Relaxed structures: MgCdS2

In MgCdS2, a fraction x of the S atoms was replaced by Se. Every composition used one cell of 8 atoms with 4 of these sites, and the atoms and the lattice relaxed.

MgCdS2 (I41/amd), relaxed in HSE06 (our DFT code):
{"group": "I4_1/amd", "origin": 2, "cell": {"a": 5.332, "c": 10.703}, "sites": [["Cd", "4a", 0, 0.25, 0.875], ["Mg", "4b", 0, 0.25, 0.375], ["S", "8e", 0, 0.25, 0.133]]}

MgCdS2 (I41/amd), relaxed in LDA (VASP):
{"group": "I4_1/amd", "origin": 2, "cell": {"a": 5.256, "c": 10.541}, "sites": [["Cd", "4a", 0, 0.25, 0.875], ["Mg", "4b", 0, 0.25, 0.375], ["S", "8e", 0, 0.25, 0.1317]]}

MgCdS2 (I41/amd), relaxed in vdW-DF2 (VASP):
{"group": "I4_1/amd", "origin": 2, "cell": {"a": 5.488, "c": 11.03}, "sites": [["Cd", "4a", 0, 0.25, 0.875], ["Mg", "4b", 0, 0.25, 0.375], ["S", "8e", 0, 0.25, 0.1372]]}

MgCdS2 (I41/amd), relaxed in N12-SX (VASP):
{"group": "I4_1/amd", "origin": 2, "cell": {"a": 5.306, "c": 10.69}, "sites": [["Cd", "4a", 0, 0.25, 0.875], ["Mg", "4b", 0, 0.25, 0.375], ["S", "8e", 0, 0.25, 0.1341]]}

Mg2Cd2SeS3 (Imm2), relaxed in PBEsol (our DFT code):
{"group": "Imm2", "cell": {"a": 5.364, "b": 5.368, "c": 10.75}, "sites": [["Cd", "2a", 0, 0, 0.9931], ["Cd", "2b", 0, 0.5, 0.7487], ["Mg", "2a", 0, 0, 0.5076], ["Mg", "2b", 0, 0.5, 0.2495], ["S", "2a", 0, 0, 0.7446], ["S", "2b", 0, 0.5, 0.0069], ["S", "2b", 0, 0.5, 0.4939], ["Se", "2a", 0, 0, 0.2557]]}

Mg2Cd2SeS3 (Imm2), relaxed in r2SCAN (our DFT code):
{"group": "Imm2", "cell": {"a": 5.403, "b": 5.407, "c": 10.833}, "sites": [["Cd", "2a", 0, 0, 0.9932], ["Cd", "2b", 0, 0.5, 0.7486], ["Mg", "2a", 0, 0, 0.5075], ["Mg", "2b", 0, 0.5, 0.2493], ["S", "2a", 0, 0, 0.7433], ["S", "2b", 0, 0.5, 0.0083], ["S", "2b", 0, 0.5, 0.4927], ["Se", "2a", 0, 0, 0.2571]]}

MgCdSeS (I41md), relaxed in PBEsol (our DFT code):
{"group": "I4_1md", "cell": {"a": 5.427, "c": 10.877}, "sites": [["Cd", "4a", 0, 0, 0.7587], ["Mg", "4a", 0, 0, 0.2421], ["S", "4a", 0, 0, 0.0054], ["Se", "4a", 0, 0, 0.4938]]}

MgCdSeS (I41md), relaxed in LDA (VASP):
{"group": "I4_1md", "cell": {"a": 5.384, "c": 10.78}, "sites": [["Cd", "4a", 0, 0, 0.7587], ["Mg", "4a", 0, 0, 0.2422], ["S", "4a", 0, 0, 0.0055], ["Se", "4a", 0, 0, 0.4936]]}

MgCdSeS (I41md), relaxed in vdW-DF2 (VASP):
{"group": "I4_1md", "cell": {"a": 5.633, "c": 11.357}, "sites": [["Cd", "4a", 0, 0, 0.7621], ["Mg", "4a", 0, 0, 0.2415], ["S", "4a", 0, 0, 0.0105], ["Se", "4a", 0, 0, 0.4859]]}

MgCdSeS (I41md), relaxed in N12-SX (VASP):
{"group": "I4_1md", "cell": {"a": 5.434, "c": 10.956}, "sites": [["Cd", "4a", 0, 0, 0.7615], ["Mg", "4a", 0, 0, 0.2419], ["S", "4a", 0, 0, 0.0072], ["Se", "4a", 0, 0, 0.4894]]}

Mg2Cd2Se3S (Imm2), relaxed in PBEsol (our DFT code):
{"group": "Imm2", "cell": {"a": 5.486, "b": 5.49, "c": 11.003}, "sites": [["Cd", "2a", 0, 0, 0.9909], ["Cd", "2b", 0, 0.5, 0.7493], ["Mg", "2a", 0, 0, 0.5092], ["Mg", "2b", 0, 0.5, 0.2497], ["S", "2a", 0, 0, 0.7442], ["Se", "2a", 0, 0, 0.2558], ["Se", "2b", 0, 0.5, 0.005], ["Se", "2b", 0, 0.5, 0.4957]]}

Mg2Cd2Se3S (Imm2), relaxed in r2SCAN (our DFT code):
{"group": "Imm2", "cell": {"a": 5.526, "b": 5.53, "c": 11.087}, "sites": [["Cd", "2a", 0, 0, 0.9909], ["Cd", "2b", 0, 0.5, 0.7492], ["Mg", "2a", 0, 0, 0.509], ["Mg", "2b", 0, 0.5, 0.2496], ["S", "2a", 0, 0, 0.743], ["Se", "2a", 0, 0, 0.2573], ["Se", "2b", 0, 0.5, 0.0065], ["Se", "2b", 0, 0.5, 0.4945]]}

MgCdSe2 (I41/amd), relaxed in HSE06 (our DFT code):
{"group": "I4_1/amd", "origin": 2, "cell": {"a": 5.583, "c": 11.201}, "sites": [["Cd", "4a", 0, 0.25, 0.875], ["Mg", "4b", 0, 0.25, 0.375], ["Se", "8e", 0, 0.25, 0.1313]]}

MgCdSe2 (I41/amd), relaxed in PBEsol (our DFT code):
{"group": "I4_1/amd", "origin": 2, "cell": {"a": 5.546, "c": 11.124}, "sites": [["Cd", "4a", 0, 0.25, 0.875], ["Mg", "4b", 0, 0.25, 0.375], ["Se", "8e", 0, 0.25, 0.1298]]}

MgCdSe2 (I41/amd), relaxed in r2SCAN (our DFT code):
{"group": "I4_1/amd", "origin": 2, "cell": {"a": 5.586, "c": 11.209}, "sites": [["Cd", "4a", 0, 0.25, 0.875], ["Mg", "4b", 0, 0.25, 0.375], ["Se", "8e", 0, 0.25, 0.1311]]}

MgCdSe2 (I41/amd), relaxed in vdW-DF2 (VASP):
{"group": "I4_1/amd", "origin": 2, "cell": {"a": 5.779, "c": 11.624}, "sites": [["Cd", "4a", 0, 0.25, 0.875], ["Mg", "4b", 0, 0.25, 0.375], ["Se", "8e", 0, 0.25, 0.1357]]}

MgCdSe2 (I41/amd), relaxed in LDA (SIESTA):
{"group": "I4_1/amd", "origin": 2, "cell": {"a": 5.514, "c": 11.051}, "sites": [["Cd", "4a", 0, 0.25, 0.875], ["Mg", "4b", 0, 0.25, 0.375], ["Se", "8e", 0, 0.25, 0.1288]]}
